Sn2Zn5Se2Te5 (R3m)

This crystal was modelled from Mg2Cd5Se2Te5 (R3m; itself made from CdTe by substitution) by replacing Cd by Zn, then replacing Mg by Sn.

Method
VASP relaxed the cell in r2SCAN, with PBE PAW potentials (Zn, Se, Sn_d, Te), a 450 eV cutoff, Gaussian smearing of 0.02 eV. A copy was also relaxed with PBEsol (VASP) and the machine-learned potential PET-OMat-S.

Computing times, on virtual CPUs of a shared Intel Xeon server
Method | k-points | One run
r2SCAN (VASP) | 6×6×6 | 4.8 min on 16 CPUs
PBEsol (VASP) | 6×6×6 | 3.9 min on 8 CPUs
TASK (VASP) | 6×6×6 | 5 min on 12 CPUs
PET-OMat-S | n/a | under 1 s on 1 CPU
One run is the wall time to compute the 14-atom cell from scratch, at fixed geometry with those k-points, plus any analysis of its bands, orbitals and charges, which differs between methods.

A machine-learned potential finds that this structure, once disturbed, distorts and gains at least 52 meV per atom.

Structure
Trigonal, R3m (No. 160, hexagonal axes), with a = 4.254 Å, c = 82.582 Å
Sn 3a (0, 0, 0.9997), 3a (0, 0, 0.4288)
Se 3a (0, 0, 0.3883), 3a (0, 0, 0.6834)
Zn 3a (0, 0, 0.2785), 3a (0, 0, 0.5687), 3a (0, 0, 0.8587), 3a (0, 0, 0.1489), 3a (0, 0, 0.7145)
Te 3a (0, 0, 0.9564), 3a (0, 0, 0.2459), 3a (0, 0, 0.5360), 3a (0, 0, 0.8260), 3a (0, 0, 0.1161)

Properties
Method | Formation energy (eV/atom) | Volume per atom (Å³)
r2SCAN | −0.424 | 30.82
PBEsol | −0.297 | 30.00
PET-OMat-S | −0.384 | 31.77

It has no band gap in r2SCAN.

Stability
At 0 K, PET-OMat-S finds a vibration that is very soft or unstable.